Orthorhombic RuMo2IrSi8 from first principles

This crystal was derived from RuCo3Si8 (Cmmm; itself made from CoSi2 by substitution) by replacing Co by Mo, then replacing 33.3% of the Mo by Ir in an ordered pattern.

How was it computed?
PBEsol: plane-wave DFT (VASP), gave the structure
PET-OMAD-S: machine-learned potential, relaxed for itself

Computing times, on virtual CPUs of a shared server
Method | k-points | One run
PBEsol (VASP) | 5×5×9 | not given
r2SCAN (Quantum ESPRESSO) | 5×5×9 | 6.2 min on 6 CPUs
PET-OMAD-S | n/a | under 1 s on 1 CPU
One run is the wall time to compute the 12-atom cell from scratch, at fixed geometry with those k-points, plus any analysis of its bands, orbitals and charges, which differs between methods.

A machine-learned potential finds that this structure, once disturbed, distorts and gains at least 39 meV per atom. The density of states is a broadened average over interpolated bands, and can be 20% or more from the value at the Fermi level itself.

Where are the atoms?
data_RuMo2IrSi8
_symmetry_space_group_name_H-M 'Cmmm'
_symmetry_Int_Tables_number 65
_cell_length_a 7.129
_cell_length_b 14.187
_cell_length_c 3.567
_cell_angle_alpha 90
_cell_angle_beta 90
_cell_angle_gamma 90
loop_
_atom_site_label
_atom_site_fract_x
_atom_site_fract_y
_atom_site_fract_z
Si1 0 0.3822 0.5
Si2 0 0.1197 0.5
Si3 0.2523 0.1189 0
Ir1 0 0 0
Mo1 0.25 0.25 0.5
Ru1 0 0.5 0

What does the calculation predict?
Property | Method and value
Formation energy (eV/atom) | PBEsol gives −0.300, PET-OMAD-S gives −0.298
Volume per atom (Å³) | PBEsol gives 15.03, PET-OMAD-S gives 14.97
Bulk modulus (GPa) | PET-OMAD-S gives 164
Density of states within 0.4 eV of E_F (states/eV per atom) | PBEsol gives 0.41

It has no band gap in PBEsol.

What is known of its stability?
At 0 K, PET-OMAD-S finds it unstable, with imaginary vibration at the zone centre (down to 104i cm⁻¹).